Tetragonal TlNaMgCl4 from first principles

TlNaMgCl4 was built from KNaMgCl4 (I4mm; itself made from K2MgCl4 by substitution) by replacing K by Tl.

The geometry is from PBEsol (VASP, 450 eV cutoff) under symmetry constraints. Single-point runs followed with the hybrid HSE06@PBE (GPAW) and SCAN (VASP). Values from the machine-learned potential SevenNet-0 follow a separate relaxation.

Computing times, on virtual CPUs of a shared server
Method | k-points | One run
PBEsol (VASP) | 5×5×5 | not given
SCAN (VASP) | 5×5×5 | not given
HSE06@PBE (GPAW) | 3×3×3 | 4.4 min on 2 CPUs
SevenNet-0 | n/a | under 1 s on 1 CPU
One run is the wall time to compute the 7-atom cell from scratch, at fixed geometry with those k-points, plus any analysis of its bands, orbitals and charges, which differs between methods.

A machine-learned potential finds that this structure, once disturbed, distorts and gains at least 24 meV per atom. The HSE06@PBE k-mesh misses a band edge, which was reached by a step of 0.39 eV along the PBEsol bands. Spin-orbit coupling is left out of the properties listed below, though the crystal holds Tl. In PBEsol, the valence edge lies off the points of symmetry and was only roughly located, which at times puts the hole mass 10% or more off.

The crystal is tetragonal (I4mm). Its primitive cell in extended XYZ format, in Å:
7
Lattice="-4.8873 0 0 0 4.8873 0 2.4437 -2.4437 -7.4753" pbc="T T T"
Na 0 0 -5.389
Mg 0 0 -0.048
Cl 0 0 -2.526
Cl -2.444 2.444 -5.044
Cl -2.444 0 -7.377
Cl 0 2.444 -7.377
Tl -2.444 2.444 -2.14

Mg has 6 Cl at 2.45 to 2.48 Å.

Band gap (eV): PBEsol gives 4.29, HSE06@PBE gives 5.28, SCAN gives 4.76
Formation energy (eV/atom): PBEsol gives −1.569, SevenNet-0 gives −1.622
Volume per atom (Å³): PBEsol gives 25.51, SevenNet-0 gives 27.02
Harmonic-mean hole mass (m_e): PBEsol gives 1.63

In PBEsol the gap is direct; the valence edge is mainly Cl p and Tl s; the conduction edge is mainly Tl p.

At 0 K, SevenNet-0 finds it unstable, with imaginary vibration at the zone centre (down to 60i cm⁻¹).